Relaxed structures: PdAuSn6Bi2

Films of PdAuSn6Bi2 with (001) faces were cut to different thicknesses. Each has the bulk's composition, and bare surfaces. Indices refer to the conventional cell of the ordered crystal (P2). The in-plane lattice was held at the bulk's, and all atoms relaxed.

The (001) surface of PdAuSn6Bi2 (P2), 5.9 Å film, relaxed in PBEsol (VASP):
10
Lattice="6.558 0 0 0 6.5578 0 0 0 16.0276" pbc="T T F"
Bi 5.41 5.484 6.412
Sn 1.094 1.048 6.641
Sn 2.257 4.428 6.63
Sn 4.334 2.217 6.689
Pd 3.296 0.073 8.014
Au 0.027 3.352 8.014
Sn 4.334 4.487 9.339
Sn 2.257 2.276 9.397
Sn 1.094 5.656 9.386
Bi 5.41 1.22 9.616

The (001) surface of PdAuSn6Bi2 (P2), 11.7 Å film, relaxed in PBEsol (VASP):
20
Lattice="6.558 0 0 0 6.5578 0 0 0 21.8938" pbc="T T F"
Bi 5.411 5.601 6.534
Sn 1.179 1.145 6.56
Sn 2.196 4.476 6.582
Sn 4.287 2.204 6.698
Pd 3.232 0.013 8.147
Au 0.002 3.313 8.082
Sn 2.226 2.21 9.464
Sn 4.321 4.385 9.472
Sn 1.179 5.452 9.515
Bi 5.478 0.977 9.551
Bi 5.478 2.521 12.342
Sn 2.226 1.288 12.43
Sn 1.179 4.604 12.378
Sn 4.321 5.671 12.422
Pd 3.232 3.485 13.747
Au 0.002 0.185 13.812
Sn 4.287 1.294 15.196
Sn 1.179 2.353 15.334
Sn 2.196 5.58 15.312
Bi 5.411 4.455 15.359

The (001) surface of PdAuSn6Bi2 (P2), 17.6 Å film, relaxed in PBEsol (VASP):
30
Lattice="6.558 0 0 0 6.5578 0 0 0 27.7599" pbc="T T F"
Sn 1.158 1.059 6.538
Bi 5.406 5.518 6.489
Sn 2.199 4.383 6.611
Sn 4.307 2.114 6.68
Au 6.552 3.244 8.069
Pd 3.236 6.494 8.126
Sn 2.235 2.156 9.423
Sn 4.336 4.321 9.485
Sn 1.189 5.382 9.545
Bi 5.488 0.911 9.556
Sn 2.196 1.27 12.387
Bi 5.435 2.446 12.354
Sn 1.168 4.548 12.404
Sn 4.32 5.604 12.411
Au 0.001 0.146 13.88
Pd 3.198 3.425 13.88
Sn 4.32 1.246 15.349
Sn 1.168 2.303 15.355
Bi 5.435 4.404 15.406
Sn 2.196 5.581 15.373
Sn 1.189 1.469 18.215
Bi 5.488 5.939 18.204
Sn 4.336 2.529 18.275
Sn 2.235 4.694 18.337
Pd 3.236 0.356 19.634
Au 6.552 3.606 19.691
Sn 2.199 2.467 21.149
Sn 4.307 4.736 21.08
Sn 1.158 5.791 21.222
Bi 5.406 1.333 21.271
